Relaxed structures: Y4PtZn2Al

In Y4PtZn2Al, one Zn atom in 8 was replaced by Ga or Cd. All runs used one cell of 32 atoms, in which the atoms and the lattice relaxed.

Y4PtZn2Al (R-3m), relaxed in PBEsol (our DFT code):
{"group": "R-3m", "cell": {"a": 4.968, "c": 24.301}, "sites": [["Al", "3b", 0, 0, 0.5], ["Pt", "3a", 0, 0, 0], ["Y", "6c", 0, 0, 0.1202], ["Y", "6c", 0, 0, 0.3711], ["Zn", "6c", 0, 0, 0.243]]}

Y4PtZn2Al (R-3m), relaxed in GAM (VASP):
{"group": "R-3m", "cell": {"a": 5.048, "c": 24.772}, "sites": [["Al", "3b", 0, 0, 0.5], ["Pt", "3a", 0, 0, 0], ["Y", "6c", 0, 0, 0.1238], ["Y", "6c", 0, 0, 0.3739], ["Zn", "6c", 0, 0, 0.2468]]}

Y4PtZn2Al (R-3m), relaxed in HSE06 (our DFT code):
{"group": "R-3m", "cell": {"a": 5.041, "c": 24.565}, "sites": [["Al", "3b", 0, 0, 0.5], ["Pt", "3a", 0, 0, 0], ["Y", "6c", 0, 0, 0.1201], ["Y", "6c", 0, 0, 0.371], ["Zn", "6c", 0, 0, 0.2436]]}

Ga substituting for Zn in Y4PtZn2Al (R-3m), 1 in 8, relaxed in r2SCAN (our DFT code):
{"group": "R3m", "cell": {"a": 10.056, "c": 24.541}, "sites": [["Al", "3a", 0, 0, 0.4994], ["Al", "9b", 0.1688, 0.3376, 0.8342], ["Ga", "3a", 0, 0, 0.7543], ["Pt", "3a", 0, 0, 0.9988], ["Pt", "9b", 0.1669, 0.3338, 0.3339], ["Y", "3a", 0, 0, 0.1186], ["Y", "3a", 0, 0, 0.3706], ["Y", "3a", 0, 0, 0.6284], ["Y", "3a", 0, 0, 0.8797], ["Y", "9b", 0.1668, 0.3336, 0.4539], ["Y", "9b", 0.1668, 0.3337, 0.7043], ["Y", "9b", 0.167, 0.3339, 0.9625], ["Y", "9b", 0.1671, 0.3343, 0.2138], ["Zn", "3a", 0, 0, 0.2406], ["Zn", "9b", 0.1671, 0.3343, 0.577], ["Zn", "9b", 0.1675, 0.335, 0.0903]]}

Ga substituting for Zn in Y4PtZn2Al (R-3m), 1 in 8, relaxed in PBEsol (our DFT code):
{"group": "R3m", "cell": {"a": 9.941, "c": 24.307}, "sites": [["Al", "3a", 0, 0, 0.4996], ["Al", "9b", 0.1683, 0.3365, 0.834], ["Ga", "3a", 0, 0, 0.7546], ["Pt", "3a", 0, 0, 0.9991], ["Pt", "9b", 0.1668, 0.3336, 0.3338], ["Y", "3a", 0, 0, 0.1192], ["Y", "3a", 0, 0, 0.3711], ["Y", "3a", 0, 0, 0.6282], ["Y", "3a", 0, 0, 0.8798], ["Y", "9b", 0.0002, 0.5001, 0.1208], ["Y", "9b", 0.167, 0.3339, 0.7045], ["Y", "9b", 0.167, 0.334, 0.9621], ["Y", "9b", 0.167, 0.334, 0.2134], ["Zn", "3a", 0, 0, 0.2412], ["Zn", "9b", 0.167, 0.3339, 0.5769], ["Zn", "9b", 0.1673, 0.3345, 0.0902]]}

Ga substituting for Zn in Y4PtZn2Al (R-3m), 1 in 8, relaxed in GAM (VASP):
{"group": "R3m", "cell": {"a": 10.096, "c": 24.76}, "sites": [["Al", "3a", 0, 0, 0.5005], ["Al", "9b", 0.0018, 0.5009, 0.4996], ["Ga", "3a", 0, 0, 0.2488], ["Pt", "3a", 0, 0, 0.0008], ["Pt", "9b", 0.0019, 0.501, 0.9993], ["Y", "3a", 0, 0, 0.1241], ["Y", "3a", 0, 0, 0.3744], ["Y", "3a", 0, 0, 0.6264], ["Y", "3a", 0, 0, 0.8768], ["Y", "9b", 0.0003, 0.5001, 0.8758], ["Y", "9b", 0.0003, 0.5001, 0.626], ["Y", "9b", 0.0004, 0.5002, 0.3739], ["Y", "9b", 0.0005, 0.5003, 0.1237], ["Zn", "3a", 0, 0, 0.7544], ["Zn", "9b", 0.0007, 0.5004, 0.7528], ["Zn", "9b", 0.0013, 0.5007, 0.2469]]}

Ga substituting for Zn in Y4PtZn2Al (R-3m), 1 in 8, relaxed in HSE06 (our DFT code):
{"group": "R3m", "cell": {"a": 10.087, "c": 24.562}, "sites": [["Al", "3a", 0, 0, 0.4994], ["Al", "9b", 0.1689, 0.3377, 0.8342], ["Ga", "3a", 0, 0, 0.7538], ["Pt", "3a", 0, 0, 0.9987], ["Pt", "9b", 0.1671, 0.3341, 0.334], ["Y", "3a", 0, 0, 0.1185], ["Y", "3a", 0, 0, 0.3707], ["Y", "3a", 0, 0, 0.6284], ["Y", "3a", 0, 0, 0.8795], ["Y", "9b", 0, 0.5, 0.3711], ["Y", "9b", 0.1668, 0.3337, 0.9624], ["Y", "9b", 0.167, 0.3341, 0.454], ["Y", "9b", 0.1672, 0.3343, 0.2136], ["Zn", "3a", 0, 0, 0.2411], ["Zn", "9b", 0.1672, 0.3344, 0.5777], ["Zn", "9b", 0.1677, 0.3354, 0.0896]]}

Cd substituting for Zn in Y4PtZn2Al (R-3m), 1 in 8, relaxed in r2SCAN (our DFT code):
{"group": "R3m", "cell": {"a": 10.081, "c": 24.599}, "sites": [["Al", "3a", 0, 0, 0.5013], ["Al", "9b", 0.0042, 0.5021, 0.4992], ["Cd", "3a", 0, 0, 0.7587], ["Pt", "3a", 0, 0, 0.0025], ["Pt", "9b", 0.0007, 0.5003, 0.9997], ["Y", "3a", 0, 0, 0.1215], ["Y", "3a", 0, 0, 0.3708], ["Y", "3a", 0, 0, 0.6279], ["Y", "3a", 0, 0, 0.884], ["Y", "9b", 0.0022, 0.5011, 0.8799], ["Y", "9b", 0.0086, 0.5043, 0.12], ["Y", "9b", 0.1677, 0.3353, 0.9622], ["Y", "9b", 0.1685, 0.3369, 0.7033], ["Zn", "3a", 0, 0, 0.2442], ["Zn", "9b", 0.0022, 0.5011, 0.2425], ["Zn", "9b", 0.0037, 0.5018, 0.7562]]}

Cd substituting for Zn in Y4PtZn2Al (R-3m), 1 in 8, relaxed in PBEsol (our DFT code):
{"group": "R3m", "cell": {"a": 9.967, "c": 24.361}, "sites": [["Al", "3a", 0, 0, 0.5013], ["Al", "9b", 0.0041, 0.502, 0.4993], ["Cd", "3a", 0, 0, 0.7586], ["Pt", "3a", 0, 0, 0.0025], ["Pt", "9b", 0.0006, 0.5003, 0.9997], ["Y", "3a", 0, 0, 0.1219], ["Y", "3a", 0, 0, 0.371], ["Y", "3a", 0, 0, 0.6276], ["Y", "3a", 0, 0, 0.8837], ["Y", "9b", 0.0021, 0.5011, 0.8796], ["Y", "9b", 0.0085, 0.5043, 0.1203], ["Y", "9b", 0.1676, 0.3351, 0.962], ["Y", "9b", 0.1684, 0.3368, 0.7036], ["Zn", "3a", 0, 0, 0.2441], ["Zn", "9b", 0.0021, 0.501, 0.2425], ["Zn", "9b", 0.0037, 0.5018, 0.7563]]}

Cd substituting for Zn in Y4PtZn2Al (R-3m), 1 in 8, relaxed in GAM (VASP):
{"group": "R3m", "cell": {"a": 10.128, "c": 24.84}, "sites": [["Al", "3a", 0, 0, 0.4995], ["Al", "9b", 0.1679, 0.3359, 0.834], ["Cd", "3a", 0, 0, 0.2466], ["Pt", "3a", 0, 0, 0.9992], ["Pt", "9b", 0.0014, 0.5007, 0.9998], ["Y", "3a", 0, 0, 0.1212], ["Y", "3a", 0, 0, 0.3756], ["Y", "3a", 0, 0, 0.6264], ["Y", "3a", 0, 0, 0.8752], ["Y", "9b", 0.0018, 0.5009, 0.3741], ["Y", "9b", 0.0052, 0.5026, 0.627], ["Y", "9b", 0.1673, 0.3347, 0.4571], ["Y", "9b", 0.1699, 0.3397, 0.2089], ["Zn", "3a", 0, 0, 0.7529], ["Zn", "9b", 0.1669, 0.3338, 0.0865], ["Zn", "9b", 0.1673, 0.3346, 0.5804]]}

Cd substituting for Zn in Y4PtZn2Al (R-3m), 1 in 8, relaxed in HSE06 (our DFT code):
{"group": "R3m", "cell": {"a": 10.113, "c": 24.626}, "sites": [["Al", "3a", 0, 0, 0.501], ["Al", "9b", 0.0032, 0.5016, 0.4994], ["Cd", "3a", 0, 0, 0.7579], ["Pt", "3a", 0, 0, 0.0021], ["Pt", "9b", 0.0005, 0.5002, 0.9997], ["Y", "3a", 0, 0, 0.1212], ["Y", "3a", 0, 0, 0.3709], ["Y", "3a", 0, 0, 0.6278], ["Y", "3a", 0, 0, 0.8835], ["Y", "9b", 0.0017, 0.5009, 0.8798], ["Y", "9b", 0.0078, 0.5039, 0.1203], ["Y", "9b", 0.1676, 0.3352, 0.9621], ["Y", "9b", 0.1684, 0.3368, 0.7035], ["Zn", "3a", 0, 0, 0.2444], ["Zn", "9b", 0.002, 0.501, 0.2433], ["Zn", "9b", 0.003, 0.5015, 0.7557]]}
